CuBTeSe (Cc)

This crystal was modelled from CuBSSe (Cc) by replacing S by Te.

Method
We optimised the atoms and lattice with plane-wave PBEsol in VASP, keeping the symmetry. For comparison we relaxed it with the hybrid HSE06 (our DFT code) and PBEsol+U (our DFT code; an effective U of 7 eV on Cu d (orthogonalised atomic orbitals)).

Computing times, on virtual CPUs of a shared AMD EPYC server
Method | k-points | One run
PBEsol (VASP) | 5×5×5 | not given
PBEsol+U (our DFT code) | 5×5×5 | 40 s on 1 CPU
r2SCAN (our DFT code) | 5×5×5 | 33 s on 1 CPU
TASK (GPAW) | 5×5×5 | not given
PBE0 (our DFT code) | 4×4×4 | 1.8 min on 2 CPUs
HSE06 (our DFT code) | 4×4×4 | 82 s on 2 CPUs
HSE06 (VASP) | 3×3×3 | not given
One run is the wall time to compute the 8-atom cell from scratch, at fixed geometry with those k-points, plus any analysis of its bands, orbitals and charges, which differs between methods. Semilocal runs correct the energies, forces and stresses of PBE0 (our DFT code) and HSE06 (our DFT code) for a coarse k-mesh, and a single run's time leaves them out.

Spin-orbit coupling is left out of the properties listed below, though the crystal holds Te. The HSE06 k-mesh is coarse, which can put its gap about 0.05 eV off.

Structure
data_CuBTeSe
_symmetry_space_group_name_H-M 'Cc'
_symmetry_Int_Tables_number 9
_cell_length_a 7.703
_cell_length_b 7.703
_cell_length_c 6.28
_cell_angle_alpha 90
_cell_angle_beta 126.13
_cell_angle_gamma 90
loop_
_atom_site_label
_atom_site_fract_x
_atom_site_fract_y
_atom_site_fract_z
B1 0.2522 0.1116 0.0002
Te1 0.1172 0.6439 0.2491
Cu1 0.2784 0.3648 0.4996
Se1 0.1568 0.1043 0.2506

Properties
Property | Method and value
Band gap (eV) | PBEsol gives 1.05, HSE06 gives 1.94, PBEsol+U gives 1.41
Formation energy (eV/atom) | PBEsol gives 0.030, HSE06 gives −0.080
Volume per atom (Å³) | PBEsol gives 18.81, HSE06 gives 19.25, PBEsol+U gives 19.00
Mean static permittivity | PBEsol+U gives 10.6
Bulk modulus (GPa) | PBEsol gives 89, HSE06 gives 82, PBEsol+U gives 84

In PBEsol the gap is direct; the valence edge is mainly Cu d, Se p and Te p. PBE0 typically makes a semiconductor's gap 0.5 eV too wide. The hybrid PBE0 in our DFT code disagrees on the band gap, giving 2.60 eV. The cohesive energies that follow leave out zero-point motion and spin-orbit coupling. Auxiliary-field quantum Monte Carlo (AFQMC, in our DFT code with VASP) gives a cohesive energy of 3.73 ± 0.08 eV/atom at the PBEsol geometry, while PBEsol gives 4.11, r2SCAN gives 3.74, Hartree-Fock gives 1.83 and the RPA on Hartree-Fock's orbitals gives 3.26.

Stability
At 0 K, PBEsol finds no imaginary vibration at the zone centre. In PBEsol it is unstable against its elements.